Relaxed structures: La3Si2

In La3Si2, every La atom was replaced by Zr, Eu or Hf. Each began in the structure of La3Si2, and the atoms and the lattice relaxed within its symmetry.

La3Si2 (P4/mbm), relaxed in SCAN (VASP):
{"group": "P4/mbm", "cell": {"a": 7.925, "c": 4.457}, "sites": [["La", "2a", 0, 0, 0], ["La", "4h", 0.1764, 0.3236, 0.5], ["Si", "4g", 0.1083, 0.6083, 0]]}

La3Si2 (P4/mbm), relaxed in PBE (SIESTA):
{"group": "P4/mbm", "cell": {"a": 7.97, "c": 4.444}, "sites": [["La", "2a", 0, 0, 0], ["La", "4h", 0.1763, 0.3237, 0.5], ["Si", "4g", 0.1095, 0.6095, 0]]}

Zr3Si2 (P4/mbm), relaxed in LDA (VASP):
{"group": "P4/mbm", "cell": {"a": 7.024, "c": 3.629}, "sites": [["Si", "4g", 0.1223, 0.6223, 0], ["Zr", "2a", 0, 0, 0], ["Zr", "4h", 0.1749, 0.3251, 0.5]]}

Zr3Si2 (P4/mbm), relaxed in PBE (SIESTA):
{"group": "P4/mbm", "cell": {"a": 7.126, "c": 3.707}, "sites": [["Si", "4g", 0.1226, 0.6226, 0], ["Zr", "2a", 0, 0, 0], ["Zr", "4h", 0.1742, 0.3258, 0.5]]}

Hf3Si2 (P4/mbm), relaxed in PBE (SIESTA):
{"group": "P4/mbm", "cell": {"a": 7.041, "c": 3.67}, "sites": [["Hf", "2a", 0, 0, 0], ["Hf", "4h", 0.1734, 0.3266, 0.5], ["Si", "4g", 0.1242, 0.6242, 0]]}

Zr3Si2 (P4/mbm), held on the lattice of La3Si2, relaxed in r2SCAN (VASP):
{"group": "P4/mbm", "cell": {"a": 7.937, "c": 4.483}, "sites": [["Si", "4g", 0.1523, 0.6523, 0], ["Zr", "2a", 0, 0, 0], ["Zr", "4h", 0.1773, 0.3227, 0.5]]}

Zr3Si2 (P4/mbm), held on the lattice of La3Si2, relaxed in LDA (VASP):
{"group": "P4/mbm", "cell": {"a": 7.773, "c": 4.33}, "sites": [["Si", "4g", 0.1308, 0.6308, 0], ["Zr", "2a", 0, 0, 0], ["Zr", "4h", 0.1683, 0.3317, 0.5]]}

Zr3Si2 (P4/mbm), held on the lattice of La3Si2, relaxed in PBE (SIESTA):
{"group": "P4/mbm", "cell": {"a": 7.971, "c": 4.441}, "sites": [["Si", "4g", 0.1456, 0.6456, 0], ["Zr", "2a", 0, 0, 0], ["Zr", "4h", 0.1708, 0.3292, 0.5]]}
